Crystal record: VAg4 (C2/m)

VAg4 was built from VAu4 (I4/m) by replacing Au by Ag.

How was it computed?
The geometry is from PBEsol (420 eV cutoff) under symmetry constraints. Single-point runs followed with the hybrid HSE06. Values from the machine-learned potential PET-OMat-S and r2SCAN follow a separate relaxation.

Computing times, on virtual CPUs of a shared AMD EPYC server
Method | k-points | One run
PBEsol | 8×8×3 | 2.2 min on 1 CPU
r2SCAN | 8×8×3 | 81 s on 2 CPUs
HSE06 | 8×8×3 | 2.4 min on 16 CPUs
HSE12s | 8×8×3 | 7.4 min on 16 CPUs
PET-OMat-S | n/a | under 1 s on 1 CPU
PBEsol+DMFT (w2dynamics) | 10×10×10 | not given
One run is the wall time to compute the 10-atom cell from scratch, at fixed geometry with those k-points, plus any analysis of its bands, orbitals and charges, which differs between methods. DMFT's k-points and times are for primitive cells, which can have fewer atoms, and one run covers its bands and all the iterations of its loop.

The relaxed crystal lies within 0.1 Å of the higher symmetry I4/m. In a test of crystals so near a higher symmetry, about one in twenty had stopped over 1 meV per atom short of its minimum. HSE06 tends to make a metal's bands too wide and its moments too large, so a GGA is often nearer to measurement. The density of states is a broadened average over interpolated bands, and can be 20% or more from the value at the Fermi level itself. Bulk VAg4 was computed with one antiparallel order, which can lower its symmetry. At its relaxed geometry under PBEsol, the parallel order ends about 110 meV per magnetic atom higher, and no other order was tried.

Where are the atoms?
The crystal is monoclinic (C2/m). Its 10-atom cell in POSCAR format:
VAg4
1.0
0 0 -4.0054
3.2018 -3.1925 -2.0027
-6.3666 -6.3481 0
V Ag
2 8
Direct
0 0 0
0.5 0 0.5
0.9021 0.1957 0.7004
0.5979 0.8043 0.7996
0.1998 0.6005 0.5976
0.3002 0.3995 0.9024
0.4021 0.1957 0.2004
0.0979 0.8043 0.2996
0.6998 0.6005 0.0976
0.8002 0.3995 0.4024

What does the calculation predict?
Method | Formation energy (eV/atom) | Volume per atom (Å³) | Bulk modulus (GPa) | Density of states within 0.4 eV of E_F (states/eV per atom)
PBEsol | 0.243 | 16.28 | n/a | 0.74
HSE06 | n/a | n/a | n/a | 0.27
PET-OMat-S | 0.237 | 17.36 | 85 | n/a
r2SCAN | 0.185 | 17.02 | n/a | 0.47

It has no band gap in PBEsol, and the states at the Fermi level are mainly V d. It has none in HSE06 or HSE12s either. Dynamical mean-field theory (PBEsol+DMFT in w2dynamics; U = 4.9 eV and J = 0.64 eV on V d) describes the paramagnet at 600 K. Such results depend on U and J. The paramagnet is a bad metal, in which d electrons of V scatter too strongly to form quasiparticles, so it has no mass enhancement. It has unscreened d moments of up to 3.3 μB.

What is known of its stability?
At 0 K, PBEsol finds no imaginary vibration at the zone centre. In PBEsol it is unstable against its elements.